Computed properties of LaZr2Ni (P4/mmm)

This crystal was modelled from LaSc2Ni (P4/mmm) by replacing Sc by Zr.

The geometry is from r2SCAN (500 eV cutoff) under symmetry constraints. Values from the hybrid HSE06 follow a separate relaxation.

Computing times, on virtual CPUs of a shared AMD EPYC server
Method | k-points | One run
r2SCAN | 12×12×5 | 48 s on 1 CPU
r2SCAN+rVV10 | 12×12×5 | 34 s on 1 CPU
HISS+SOC | 10×10×4 | 5.7 min on 12 CPUs
HSE06 | 10×10×4 | 50 s on 4 CPUs
PBEsol+DMFT (w2dynamics) | 14×14×6 | not given
One run is the wall time to compute the 4-atom cell from scratch, at fixed geometry with those k-points, plus any analysis of its bands, orbitals and charges, which differs between methods. DMFT's k-points and times are for primitive cells, which can have fewer atoms, and one run covers its bands and all the iterations of its loop.

A machine-learned potential finds that this structure, once disturbed, distorts and gains at least 103 meV per atom. r2SCAN: This metal's phonons change too much with the k-mesh or smearing to give. The properties listed below are for a state with no moment on Ni. The plasma energy is the unscreened one, from the bands' slopes on the Fermi surface, which was sampled on a fine grid of its own, and not on the k-mesh. It is not the plasmon's energy, which is shifted by transitions between bands. Among metals that have been measured, Drude fits to optical data mostly come within 10% of such values for simple and noble metals. They are up to about 40% lower for transition metals and their compounds, and lower still for strongly correlated ones. The mean over directions is a root mean square. The product ρλ of resistivity and mean free path follows from the Fermi surface alone, which was sampled on a fine grid of its own, and not on the k-mesh. It assumes one mean free path λ for all electrons, and gives neither ρ nor λ by itself. The smaller it is, the less resistivity a thin film's or wire's surfaces add. As a guide to real films it is rough: among metals that have been measured, fits to resistivity against thickness match it for some, and are larger for most, at times tenfold. The mean over directions is a harmonic one. HSE06 tends to make a metal's bands too wide and its moments too large, so a GGA is often nearer to measurement.

data_LaZr2Ni
_symmetry_space_group_name_H-M 'P4/mmm'
_symmetry_Int_Tables_number 123
_cell_length_a 3.3
_cell_length_b 3.3
_cell_length_c 8.06
_cell_angle_alpha 90
_cell_angle_beta 90
_cell_angle_gamma 90
loop_
_atom_site_label
_atom_site_fract_x
_atom_site_fract_y
_atom_site_fract_z
Zr1 0.5 0.5 0.314
Ni1 0 0 0.5
La1 0 0 0

Formation energy (eV/atom): r2SCAN gives −0.026, HSE06 gives 0.031
Volume per atom (Å³): r2SCAN gives 21.95, HSE06 gives 21.88
Drude plasma energy (mean over directions), in eV: r2SCAN gives 3.96
Resistivity times mean free path, ρλ (mean over directions), in 10⁻¹⁶ Ω m²: r2SCAN gives 13.0

It has no band gap in r2SCAN. It has none in HISS+SOC or HSE06 either. Dynamical mean-field theory (PBEsol+DMFT in w2dynamics; U = 8.5 eV and J = 0.93 eV on Ni d; no 4f states) describes the paramagnet at 600 K. Such results depend on U and J. The paramagnet is a Fermi liquid. It has a mass enhancement of 1.1 and no large unscreened d moment.

At 0 K, r2SCAN finds no imaginary vibration at the zone centre, though the machine-learned potential PET-OMat-S finds it unstable, with imaginary vibration in a supercell of 64 atoms (down to 54i cm⁻¹).